SbGaAl2N4 (P-42m)

This crystal was built from InGaAl2N4 (P-42m; itself made from GaAl3N4 by substitution) by replacing In by Sb.

How was it computed?
Structure relaxed by PBEsol in the program VASP. Relaxed separately: the machine-learned potential PET-OMAD-S.

Computing times, on virtual CPUs of a shared server
Method | k-points | One run
PBEsol (VASP) | 8×8×8 | 4.8 min on 1 CPU
SCAN (VASP) | 8×8×8 | 5 min on 6 CPUs
PET-OMAD-S | n/a | under 1 s on 1 CPU
One run is the wall time to compute the 8-atom cell from scratch, at fixed geometry with those k-points, plus any analysis of its bands, orbitals and charges, which differs between methods.

A machine-learned potential finds that this structure, once disturbed, distorts and gains at least 49 meV per atom. The density of states is a broadened average over interpolated bands, and can be 20% or more from the value at the Fermi level itself.

Where are the atoms?
data_SbGaAl2N4
_symmetry_space_group_name_H-M 'P-42m'
_symmetry_Int_Tables_number 111
_cell_length_a 4.627
_cell_length_b 4.627
_cell_length_c 4.668
_cell_angle_alpha 90
_cell_angle_beta 90
_cell_angle_gamma 90
loop_
_atom_site_label
_atom_site_fract_x
_atom_site_fract_y
_atom_site_fract_z
N1 0.2298 0.2298 0.7168
Al1 0 0.5 0.5
Ga1 0 0 0
Sb1 0.5 0.5 0

What does the calculation predict?
Property | PBEsol | PET-OMAD-S
Formation energy (eV/atom) | −0.485 | −0.464
Volume per atom (Å³) | 12.49 | 12.60
Density of states at E_F (states/eV per atom) | 0.30 | n/a

It has no band gap in PBEsol.

What is known of its stability?
At 0 K, PET-OMAD-S finds it unstable against strain.